Crystal record: HfZr2Pt3Sn3 (Amm2)

HfZr2Pt3Sn3 was modelled from ZrPtAl (P-62m) by replacing Al by Zn, then replacing 33.3% of the Zr by Hf in an ordered pattern, then replacing Zn by Sn.

Method
Our DFT code relaxed the cell in r2SCAN, with our DFT code's soft PAW datasets, plane waves to 500 eV, Gaussian smearing of 0.1 eV. That geometry also served for LDA (GPAW). A copy was also relaxed with the hybrid HSE06 (our DFT code) and the machine-learned potential PET-OMAD-S.

Computing times, on virtual CPUs of a shared AMD EPYC server
Method | k-points | One run
r2SCAN (our DFT code) | 5×5×9 | 86 s on 1 CPU
LDA (GPAW) | 5×5×9 | not given
r2SCAN+rVV10 (VASP) | 5×5×9 | not given
HSE06 (our DFT code) | 5×5×9 | 67 s on 8 CPUs
PET-OMAD-S | n/a | under 1 s on 1 CPU
One run is the wall time to compute the 9-atom cell from scratch, at fixed geometry with those k-points, plus any analysis of its bands, orbitals and charges, which differs between methods.

A machine-learned potential finds that this structure, once disturbed, distorts and gains at least 29 meV per atom. HSE06 tends to make a metal's bands too wide and its moments too large, so a GGA is often nearer to measurement. The density of states is a broadened average over interpolated bands, and can be 20% or more from the value at the Fermi level itself.

Structure
{"space_group": "Amm2 (No. 38)", "abc_angstrom": [4.05, 12.295, 7.164], "angles": [90, 90, 90], "sites": [["Sn", "2b", 0.5, 0, 0.7365], ["Sn", "4e", 0.5, 0.1352, 0.1307], ["Hf", "2a", 0, 0, 0.4016], ["Zr", "4d", 0, 0.2993, 0.301], ["Pt", "2a", 0, 0, 0.0055], ["Pt", "4e", 0.5, 0.1634, 0.4965]]}

Stability
At 0 K, r2SCAN finds it unstable, with imaginary vibration at the zone centre (down to 58i cm⁻¹).

Properties
Property | r2SCAN | HSE06 | PET-OMAD-S | LDA
Formation energy (eV/atom) | −0.863 | −0.962 | −0.853 | n/a
Volume per atom (Å³) | 19.82 | 19.67 | 19.34 | n/a
Bulk modulus (GPa) | n/a | n/a | 150 | n/a
Density of states at E_F (states/eV per atom) | 0.48 | 0.38 | n/a | 0.55
Highest phonon at Γ (cm⁻¹) | 202 | n/a | 204 | n/a

It has no band gap in r2SCAN. It has none in HSE06 either.